Zr2Co2Au (Immm)

This crystal was modelled from Zr2Co2Cu (Immm) by replacing Cu by Au.

How was it computed?
Structure relaxed by r2SCAN in our DFT code. Relaxed separately: the hybrid HSE06 (our DFT code), PBEsol (our DFT code) and the machine-learned potential PET-OMat-S.

Computing times, on virtual CPUs of a shared AMD EPYC server
Method | k-points | One run
r2SCAN (our DFT code) | 11×11×11 | 1.8 min on 2 CPUs
r2SCAN (VASP) | 11×11×11 | not given
PBEsol (our DFT code) | 11×11×11 | 2 min on 1 CPU
r2SCAN+SOC (VASP) | 11×11×11 | not given
r2SCAN (our DFT code, second run) | 11×11×11 | 1.9 min on 1 CPU
HSE06 (our DFT code) | 9×9×9 | 60 s on 12 CPUs
PET-OMat-S | n/a | under 1 s on 1 CPU
One run is the wall time to compute the 5-atom cell from scratch, at fixed geometry with those k-points, plus any analysis of its bands, orbitals and charges, which differs between methods.

r2SCAN tends to overstate a metal's moments. HSE06 tends to make a metal's bands too wide and its moments too large, so a GGA is often nearer to measurement. The density of states is a broadened average over interpolated bands, and can be 20% or more from the value at the Fermi level itself. The spins were started parallel, and another order may lie lower.

Where are the atoms?
data_Zr2Co2Au
_symmetry_space_group_name_H-M 'Immm'
_symmetry_Int_Tables_number 71
_cell_length_a 4.242
_cell_length_b 5.268
_cell_length_c 7.377
_cell_angle_alpha 90
_cell_angle_beta 90
_cell_angle_gamma 90
loop_
_atom_site_label
_atom_site_fract_x
_atom_site_fract_y
_atom_site_fract_z
Co1 0 0.2936 0
Au1 0.5 0 0
Zr1 0 0 0.288

What is known of its stability?
At 0 K, r2SCAN finds no imaginary vibration at the zone centre, though HSE06 finds it unstable, with imaginary vibration at the zone centre (down to 317i cm⁻¹).

What does the calculation predict?
Property | r2SCAN | HSE06 | PBEsol | PET-OMat-S
Formation energy (eV/atom) | −0.337 | n/a | −0.416 | −0.390
Spin moment per atom (μB) | 0.15 | 0.33 | 0.06 | n/a
Volume per atom (Å³) | 16.49 | n/a | 15.94 | 16.54
Bulk modulus (GPa) | n/a | n/a | 167 | 148
Density of states at E_F (states/eV per atom) | 0.55 | 0.51 | 0.89 | n/a
Shear modulus (GPa) | n/a | n/a | 45 | 35
Debye temperature from elasticity (K) | n/a | n/a | 278 | 246
Highest phonon at Γ (cm⁻¹) | 313 | n/a | 280 | 270

It has no band gap in r2SCAN, and the states at the Fermi level are mainly Zr d and Co d. It has none in HSE06 either.